Relaxed structures: PdAuAgIn

The amount of Cd in PdAuAgIn was varied, by putting it in place of one Pd atom in cells of 32 and 20 atoms. In each cell the atoms and the lattice relaxed.

PdAuAgIn (I-4m2), relaxed in PBEsol (our DFT code):
{"group": "I-4m2", "cell": {"a": 4.143, "c": 7.889}, "sites": [["Ag", "2d", 0, 0.5, 0.75], ["Au", "2b", 0, 0, 0.5], ["In", "2c", 0, 0.5, 0.25], ["Pd", "2a", 0, 0, 0]]}

PdAuAgIn (I-4m2), relaxed in SG4 (VASP):
{"group": "I-4m2", "cell": {"a": 4.137, "c": 7.899}, "sites": [["Ag", "2d", 0, 0.5, 0.75], ["Au", "2b", 0, 0, 0.5], ["In", "2c", 0, 0.5, 0.25], ["Pd", "2a", 0, 0, 0]]}

PdAuAgIn (I-4m2), relaxed in HSE06 (our DFT code):
{"group": "I-4m2", "cell": {"a": 4.231, "c": 7.824}, "sites": [["Ag", "2d", 0, 0.5, 0.75], ["Au", "2b", 0, 0, 0.5], ["In", "2c", 0, 0.5, 0.25], ["Pd", "2a", 0, 0, 0]]}

Cd substituting for Pd in PdAuAgIn (I-4m2), 12.5% Cd, relaxed in PBEsol (our DFT code):
{"group": "I-4m2", "cell": {"a": 8.369, "c": 15.668}, "sites": [["Ag", "8i", 0, 0.247, 0.3757], ["Ag", "8i", 0, 0.2493, 0.8738], ["Au", "2c", 0, 0.5, 0.25], ["Au", "2d", 0, 0.5, 0.75], ["Au", "4e", 0, 0, 0.2502], ["Au", "8g", 0.2487, 0.2487, 0], ["Cd", "2a", 0, 0, 0], ["In", "8i", 0, 0.2504, 0.6241], ["In", "8i", 0, 0.259, 0.13], ["Pd", "2b", 0, 0, 0.5], ["Pd", "4f", 0, 0.5, 0.5002], ["Pd", "8h", 0.248, 0.252, 0.75]]}

Cd substituting for Pd in PdAuAgIn (I-4m2), 12.5% Cd, relaxed in SG4 (VASP):
{"group": "I-4m2", "cell": {"a": 8.362, "c": 15.669}, "sites": [["Ag", "8i", 0, 0.247, 0.3756], ["Ag", "8i", 0, 0.2496, 0.8737], ["Au", "2c", 0, 0.5, 0.25], ["Au", "2d", 0, 0.5, 0.75], ["Au", "4e", 0, 0, 0.25], ["Au", "8g", 0.2491, 0.2491, 0], ["Cd", "2a", 0, 0, 0], ["In", "8i", 0, 0.2503, 0.6242], ["In", "8i", 0, 0.2589, 0.1298], ["Pd", "2b", 0, 0, 0.5], ["Pd", "4f", 0, 0.5, 0.5002], ["Pd", "8h", 0.2481, 0.2519, 0.75]]}

Cd substituting for Pd in PdAuAgIn (I-4m2), 12.5% Cd, relaxed in r2SCAN (our DFT code):
{"group": "I-4m2", "cell": {"a": 8.497, "c": 15.62}, "sites": [["Ag", "8i", 0, 0.2471, 0.3758], ["Ag", "8i", 0, 0.2497, 0.8736], ["Au", "2c", 0, 0.5, 0.25], ["Au", "2d", 0, 0.5, 0.75], ["Au", "4e", 0, 0, 0.2502], ["Au", "8g", 0.248, 0.248, 0], ["Cd", "2a", 0, 0, 0], ["In", "8i", 0, 0.2501, 0.6238], ["In", "8i", 0, 0.2593, 0.1306], ["Pd", "2b", 0, 0, 0.5], ["Pd", "4f", 0, 0.5, 0.5002], ["Pd", "8h", 0.2477, 0.2523, 0.75]]}

Cd substituting for Pd in PdAuAgIn (I-4m2), 12.5% Cd, relaxed in HSE06 (our DFT code):
{"group": "I-4m2", "cell": {"a": 8.654, "c": 15.173}, "sites": [["Ag", "8i", 0, 0.2477, 0.3757], ["Ag", "8i", 0, 0.2504, 0.8735], ["Au", "2c", 0, 0.5, 0.25], ["Au", "2d", 0, 0.5, 0.75], ["Au", "4e", 0, 0, 0.2499], ["Au", "8g", 0.2475, 0.2475, 0], ["Cd", "2a", 0, 0, 0], ["In", "8i", 0, 0.2495, 0.6236], ["In", "8i", 0, 0.2599, 0.1308], ["Pd", "2b", 0, 0, 0.5], ["Pd", "4f", 0, 0.5, 0.5004], ["Pd", "8h", 0.2475, 0.2525, 0.75]]}

Cd substituting for Pd in PdAuAgIn (I-4m2), 20% Cd, relaxed in PBEsol (our DFT code):
{"group": "I-4", "cell": {"a": 9.445, "c": 7.76}, "sites": [["Ag", "2c", 0, 0.5, 0.25], ["Ag", "8g", 0.1006, 0.1985, 0.7409], ["Au", "2b", 0, 0, 0.5], ["Au", "8g", 0.0931, 0.7071, 0.9953], ["Cd", "2a", 0, 0, 0], ["In", "2d", 0, 0.5, 0.75], ["In", "8g", 0.1041, 0.2099, 0.2679], ["Pd", "8g", 0.1042, 0.6949, 0.5019]]}

Cd substituting for Pd in PdAuAgIn (I-4m2), 20% Cd, relaxed in SG4 (VASP):
{"group": "I-4", "cell": {"a": 9.436, "c": 7.764}, "sites": [["Ag", "2c", 0, 0.5, 0.25], ["Ag", "8g", 0.1005, 0.1985, 0.7414], ["Au", "2b", 0, 0, 0.5], ["Au", "8g", 0.0936, 0.7061, 0.9955], ["Cd", "2a", 0, 0, 0], ["In", "2d", 0, 0.5, 0.75], ["In", "8g", 0.1041, 0.2095, 0.2668], ["Pd", "8g", 0.1038, 0.6953, 0.5017]]}
